Relaxed structures: In3Ga2As3Sb2

In In3Ga2As3Sb2, one Ga atom in 6 was replaced by Fe or Ge. All runs used one cell of 30 atoms, in which the atoms and the lattice relaxed.

In3Ga2As3Sb2 (F222), relaxed in PBEsol:
{"group": "F222", "cell": {"a": 6.084, "b": 6.086, "c": 30.608}, "sites": [["As", "4a", 0, 0, 0], ["As", "8g", 0, 0, 0.2002], ["Ga", "8h", 0.25, 0.25, 0.0435], ["In", "4c", 0.25, 0.25, 0.25], ["In", "8h", 0.25, 0.25, 0.6504], ["Sb", "8g", 0, 0, 0.4069]]}

In3Ga2As3Sb2 (F222), relaxed in HSE12:
{"group": "F222", "cell": {"a": 6.092, "b": 6.093, "c": 30.613}, "sites": [["As", "4a", 0, 0, 0], ["As", "8g", 0, 0, 0.2002], ["Ga", "8h", 0.25, 0.25, 0.0438], ["In", "4c", 0.25, 0.25, 0.25], ["In", "8h", 0.25, 0.25, 0.6504], ["Sb", "8g", 0, 0, 0.4066]]}

In3Ga2As3Sb2 (F222), relaxed in HSE06:
{"group": "F222", "cell": {"a": 6.107, "b": 6.108, "c": 30.642}, "sites": [["As", "4a", 0, 0, 0], ["As", "8g", 0, 0, 0.2002], ["Ga", "8h", 0.25, 0.25, 0.0438], ["In", "4c", 0.25, 0.25, 0.25], ["In", "8h", 0.25, 0.25, 0.6503], ["Sb", "8g", 0, 0, 0.4066]]}

Fe substituting for Ga in In3Ga2As3Sb2 (F222), 1 in 6, spin-polarized, relaxed in r2SCAN:
30
Lattice="4.3193 4.3103 0 4.3206 -8.622 0 2.1596 2.1552 -15.3432" pbc="T T T"
As 10.786 -2.16 -15.303
As 6.493 2.159 -15.303
Fe 4.319 2.155 -14.097
Ga 8.623 -2.169 -14.003
Ga 4.337 -2.143 -14.003
Sb 8.639 -0.001 -12.485
Sb 4.321 0.063 -12.527
Sb 4.318 4.247 -12.527
In 6.492 -4.313 -10.733
In 6.468 0.001 -10.733
In 6.479 4.31 -10.746
As 6.48 -2.156 -9.203
As 2.158 2.151 -9.204
As 6.481 2.159 -9.204
In 4.321 -2.157 -7.671
In 8.638 -2.155 -7.671
In 4.319 2.155 -7.676
As 4.32 -4.311 -6.137
As 8.637 -4.313 -6.14
As 4.323 0.001 -6.14
In 6.479 -4.32 -4.606
In 2.16 0 -4.614
In 6.481 0.008 -4.606
Sb 6.48 -2.156 -2.854
Sb 2.162 -2.148 -2.839
Sb 2.157 2.148 -2.839
Ga 4.312 -6.482 -1.321
Ga 4.329 -2.141 -1.321
Ga 4.319 2.155 -1.313
As 4.32 -4.311 0.001

Fe substituting for Ga in In3Ga2As3Sb2 (F222), 1 in 6, spin-polarized, relaxed in PBEsol (doubtful):
30
Lattice="4.2752 4.2845 0 4.286 -8.5798 0 2.1376 2.1423 -15.2791" pbc="T T T"
As 6.42 -2.149 -15.277
As 2.178 2.141 -15.184
As 6.376 2.14 -15.184
Fe 4.277 2.14 -14.072
Ga 8.549 -2.176 -13.943
Ga 4.292 -2.123 -13.943
Sb 4.274 0.134 -12.556
Sb 4.28 4.147 -12.556
Sb 8.558 -0.007 -12.438
In 6.463 -4.294 -10.701
In 6.377 -0.005 -10.701
In 6.415 4.283 -10.734
As 6.42 -2.149 -9.179
As 2.136 2.134 -9.186
As 6.418 2.147 -9.186
In 4.28 -2.153 -7.642
In 8.56 -2.146 -7.642
In 4.277 2.14 -7.646
As 4.282 -4.292 -6.107
As 8.558 -4.295 -6.113
As 4.282 -0.004 -6.113
In 6.421 -4.302 -4.575
In 2.139 -0.002 -4.581
In 6.419 0.003 -4.575
Sb 2.134 -2.14 -2.808
Sb 6.42 -2.149 -2.824
Sb 2.145 2.137 -2.808
Ga 4.281 -6.461 -1.289
Ga 4.284 -2.123 -1.289
Ga 4.277 2.14 -1.254

Ge substituting for Ga in In3Ga2As3Sb2 (F222), 1 in 6, relaxed in r2SCAN:
30
Lattice="4.373 4.3089 0 4.372 -8.6166 0 2.1865 2.1545 -15.3216" pbc="T T T"
As 10.86 -2.153 -15.312
As 6.63 2.155 -15.312
Ga 4.417 -2.151 -14.019
Ga 8.701 -2.156 -14.019
Ge 4.373 2.155 -14.042
Sb 8.737 -4.306 -12.452
Sb 4.381 -0.001 -12.452
Sb 8.745 0.001 -12.473
In 6.537 -4.326 -10.712
In 6.581 0.019 -10.712
In 6.559 4.309 -10.712
As 6.551 -6.468 -9.167
As 6.559 -2.154 -9.19
As 6.566 2.161 -9.167
In 4.385 -2.151 -7.66
In 8.733 -2.156 -7.66
In 4.373 2.155 -7.663
As 4.372 -4.308 -6.123
As 8.74 -4.311 -6.123
As 4.378 0.003 -6.123
In 6.556 -4.317 -4.609
In 2.186 0 -4.621
In 6.561 0.009 -4.609
Sb 6.559 -2.154 -2.851
Sb 2.189 -2.143 -2.836
Sb 2.184 2.144 -2.836
Ga 4.363 -6.461 -1.343
Ga 4.381 -2.155 -1.343
Ga 4.373 2.155 -1.338
As 4.372 -4.308 -0.008

Ge substituting for Ga in In3Ga2As3Sb2 (F222), 1 in 6, relaxed in PBEsol:
30
Lattice="4.3491 4.2985 0 4.3478 -8.5956 0 2.1745 2.1493 -15.2644" pbc="T T T"
As 10.816 -2.146 -15.258
As 6.578 2.148 -15.258
Ga 4.386 -2.149 -13.969
Ga 8.66 -2.148 -13.969
Ge 4.349 2.15 -13.979
Sb 8.689 -4.29 -12.406
Sb 4.357 -0.006 -12.406
Sb 8.697 0.001 -12.426
In 6.501 -4.316 -10.67
In 6.545 0.019 -10.67
In 6.523 4.299 -10.67
As 6.523 -2.148 -9.159
As 2.168 2.143 -9.135
As 6.53 2.156 -9.135
In 8.685 -2.15 -7.631
In 4.361 -2.146 -7.631
In 4.349 2.15 -7.631
As 4.348 -4.298 -6.101
As 8.691 -4.298 -6.1
As 4.354 0.002 -6.1
In 6.519 -4.302 -4.59
In 2.174 0 -4.602
In 6.526 0.006 -4.59
Sb 2.175 -2.141 -2.831
Sb 6.523 -2.148 -2.837
Sb 2.174 2.142 -2.831
Ga 4.345 -6.443 -1.336
Ga 4.352 -2.152 -1.336
Ga 4.349 2.15 -1.332
As 4.348 -4.298 -0.011

Ge substituting for Ga in In3Ga2As3Sb2 (F222), 1 in 6, relaxed in HSE06:
30
Lattice="4.3762 4.3089 0 4.3742 -8.6156 0 2.1881 2.1545 -15.3217" pbc="T T T"
As 10.875 -2.152 -15.305
As 6.628 2.155 -15.305
Ga 4.418 -2.151 -14.014
Ga 8.708 -2.155 -14.014
Ge 4.376 2.155 -14.037
Sb 8.751 0.001 -12.462
Sb 8.742 -4.31 -12.445
Sb 4.384 0.004 -12.445
In 6.542 -4.326 -10.711
In 6.584 0.02 -10.711
In 6.564 4.309 -10.712
As 6.563 -2.153 -9.19
As 2.181 2.148 -9.168
As 6.571 2.161 -9.168
In 4.387 -2.151 -7.661
In 8.739 -2.155 -7.661
In 4.376 2.155 -7.665
As 4.375 -4.307 -6.123
As 8.745 -4.31 -6.123
As 4.381 0.004 -6.123
In 6.56 -4.315 -4.612
In 2.188 0 -4.623
In 6.566 0.009 -4.612
Sb 6.563 -2.153 -2.858
Sb 2.19 -2.144 -2.844
Sb 2.186 2.145 -2.844
Ga 4.367 -6.461 -1.348
Ga 4.383 -2.154 -1.348
Ga 4.376 2.155 -1.343
As 4.375 -4.307 -0.008
